PbZn3S2Se2 (Pm)

This crystal was modelled from HgZn3S2Se2 (Pm; itself made from ZnS by substitution) by replacing Hg by Pb.

We optimised the atoms and lattice with plane-wave HSE06 in our DFT code, keeping the symmetry. For comparison we relaxed it with r2SCAN (our DFT code) and the machine-learned potential PET-MAD-S 1.6.

Computing times, on virtual CPUs of a shared AMD EPYC server
Method | k-points | One run
HSE06 (our DFT code) | 3×4×3 | 72 s on 1 CPU
r2SCAN (our DFT code) | 4×7×4 | 68 s on 1 CPU
rSCAN (VASP) | 4×7×4 | not given
MGGAC (VASP) | 4×7×4 | not given
HISS (our DFT code) | 3×4×3 | 2 min on 1 CPU
PET-MAD-S 1.6 | n/a | under 1 s on 1 CPU
One run is the wall time to compute the 8-atom cell from scratch, at fixed geometry with those k-points, plus any analysis of its bands, orbitals and charges, which differs between methods. Semilocal runs correct the energies, forces and stresses of HSE06 (our DFT code) and HISS (our DFT code) for a coarse k-mesh, and a single run's time leaves them out.

Spin-orbit coupling is left out of the properties listed below, though the crystal holds Pb. The formation energy's elemental references include the S8 molecule. The HSE06 k-mesh is coarse, which can put its gap about 0.05 eV off.

{"space_group": "Pm (No. 6)", "abc_angstrom": [6.697, 4.032, 7.364], "angles": [90, 94.63, 90], "sites": [["S", "1b", 0.633, 0.5, 0.8703], ["S", "1a", 0.6546, 0, 0.2808], ["Zn", "1b", 0.9843, 0.5, 0.8577], ["Zn", "1b", 0.5201, 0.5, 0.1623], ["Zn", "1a", 0.0001, 0, 0.3253], ["Se", "1b", 0.1454, 0.5, 0.1805], ["Se", "1a", 0.0623, 0, 0.678], ["Pb", "1a", 0.5003, 0, 0.645]]}

At 0 K, HSE06 finds no imaginary vibration at the zone centre, though PBEsol in our DFT code finds almost no stiffness against one strain.

Property | Method and value
Band gap (eV) | HSE06 gives 1.81, r2SCAN gives 1.38
Formation energy (eV/atom) | HSE06 gives −0.730, r2SCAN gives −0.746, PET-MAD-S 1.6 gives −0.767
Volume per atom (Å³) | HSE06 gives 24.78, r2SCAN gives 24.23, PET-MAD-S 1.6 gives 24.15
Harmonic-mean electron mass (m_e) | r2SCAN gives 0.503

In HSE06 the gap is indirect. LDA in the program GPAW disagrees on the band gap, giving 0.72 eV. Local-orbital LDA in the program CP2K disagrees on the band gap, giving 0.76 eV.